Crystal record: Li2SiGeTa2O10 (C2)

Li2SiGeTa2O10 was derived from LiGeTaO5 (C2/c) by replacing 50% of the Ge by Si in an ordered pattern.

Method
PBEsol: plane-wave DFT (VASP), gave the structure
HSE06@PBE: hybrid DFT (GPAW), at the PBEsol geometry
SevenNet-l3i5: machine-learned potential, relaxed for itself

Computing times, on virtual CPUs of a shared server
Method | k-points | One run
PBEsol (VASP) | 5×5×4 | not given
HSE06@PBE (GPAW) | 3×3×2 | 3.2 min on 4 CPUs
SevenNet-l3i5 | n/a | 1 s on 1 CPU
One run is the wall time to compute the 16-atom cell from scratch, at fixed geometry with those k-points, plus any analysis of its bands, orbitals and charges, which differs between methods.

The HSE06@PBE k-mesh misses a band edge, which was reached by a step of 0.15 eV along the PBEsol bands.

Structure
The crystal is monoclinic (C2). Its primitive cell in POSCAR format:
Li2SiGeTa2O10
1.0
3.7637 -4.0198 -0.0042
3.7637 4.0198 -0.0042
-3.6625 0 6.5152
Li O Si Ge Ta
2 10 1 1 2
Direct
0.6877 0.3123 0.75
0.3107 0.6893 0.25
0.7677 0.248 0.0762
0.2329 0.7591 0.942
0.2409 0.7671 0.558
0.3017 0.2972 0.6482
0.9261 0.0739 0.75
0.0677 0.9323 0.25
0.7028 0.6983 0.8518
0.3172 0.2986 0.1492
0.7014 0.6828 0.3508
0.752 0.2323 0.4238
0.6396 0.3604 0.25
0.3581 0.6419 0.75
0.9929 0.9993 0.4971
0.0007 0.0071 0.0029

Properties
Method | Band gap (eV) | Formation energy (eV/atom) | Volume per atom (Å³) | Harmonic-mean electron mass (m_e)
PBEsol | 3.80 | −2.612 | 12.31 | 1.091
HSE06@PBE | 5.76 | n/a | n/a | n/a
SevenNet-l3i5 | n/a | −2.536 | 12.67 | n/a

In PBEsol the gap is direct; the valence edge is mainly O p; the conduction edge is mainly Ta d.

Stability
At 0 K, SevenNet-l3i5 finds it unstable, with imaginary vibration at the zone centre (down to 150i cm⁻¹).